Relaxed structures: Be4TeO7

In Be4TeO7, every Be atom was replaced by Mg or Zn. Each began in the structure of Be4TeO7, and the atoms and the lattice relaxed within its symmetry.

Zn4TeO7 (F-43m), relaxed in PBEsol (VASP):
{"group": "F-43m", "cell": {"a": 8.582}, "sites": [["O", "4d", 0.25, 0.25, 0.75], ["O", "24f", 0, 0, 0.2298], ["Te", "4a", 0, 0, 0], ["Zn", "16e", 0.1239, 0.1239, 0.6239]]}
